Computed properties of Zr4PdAg3 (P4/mmm)

Zr4PdAg3 was modelled from Sc4PdAg3 (P4/mmm) by replacing Sc by Zr.

Method
We optimised the atoms and lattice with plane-wave r2SCAN in our DFT code, keeping the symmetry. For comparison we relaxed it with PBEsol (our DFT code).

Computing times, on virtual CPUs of a shared AMD EPYC server
Method | k-points | One run
r2SCAN (our DFT code) | 12×12×3 | 60 s on 1 CPU
PBEsol (our DFT code) | 12×12×3 | 40 s on 1 CPU
r2SCAN+SOC (VASP) | 12×12×3 | not given
MS2 (VASP) | 12×12×3 | not given
HSE06 (our DFT code) | 10×10×3 | 38 s on 8 CPUs
HSE12s (our DFT code) | 10×10×3 | 43 s on 8 CPUs
One run is the wall time to compute the 8-atom cell from scratch, at fixed geometry with those k-points, plus any analysis of its bands, orbitals and charges, which differs between methods.

The cell's proportions changed by 40% as it relaxed. The resistivity is only the part that phonons cause in a perfect, ordered crystal, by the Boltzmann equation with harmonic phonons and no thermal expansion. In tests, half of 74 compounds measured 1.1 to 2 times r2SCAN's value, or 1.2 to 2.1 times PBEsol's, in part from their defects. A quarter measured more, carbides often several times as much, and a few about a third less than was computed. The mean over directions is the inverse of the mean conductivity, and is near a polycrystal's value.

Properties
Property | r2SCAN | PBEsol
Formation energy (eV/atom) | −0.143 | −0.204
Volume per atom (Å³) | 19.29 | 18.63
Resistivity from phonons at 300 K (mean over directions), in μΩ cm | n/a | 26.0
Bulk modulus (GPa) | n/a | 122

It has no band gap in r2SCAN, and the states at the Fermi level are mainly Zr d. It has none in HSE06 or HSE12s either.

Stability
At 0 K, PBEsol finds no imaginary vibration in a supercell of 256 atoms.

Structure
The crystal is tetragonal (P4/mmm). Its primitive cell in POSCAR format:
Zr4PdAg3
1.0
3.031 0 0
0 3.031 0
0 0 16.7955
Zr Pd Ag
4 1 3
Direct
0 0 0.1159
0 0 0.8841
0 0 0.3724
0 0 0.6276
0.5 0.5 0
0.5 0.5 0.5
0.5 0.5 0.245
0.5 0.5 0.755